Relaxed structures: PbCdI4

In PbCdI4, every I atom was replaced by Cl or Br. Each began in the structure of PbCdI4, and the atoms and the lattice relaxed within its symmetry.

PbCdI4 (P2/m), relaxed in rev-vdW-DF2 (VASP):
{"group": "P2/m", "cell": {"a": 6.914, "b": 4.381, "c": 7.769, "beta": 90.62}, "sites": [["Cd", "1f", 0, 0.5, 0.5], ["I", "2m", 0.2515, 0, 0.3518], ["I", "2n", 0.2703, 0.5, 0.8146], ["Pb", "1a", 0, 0, 0]]}
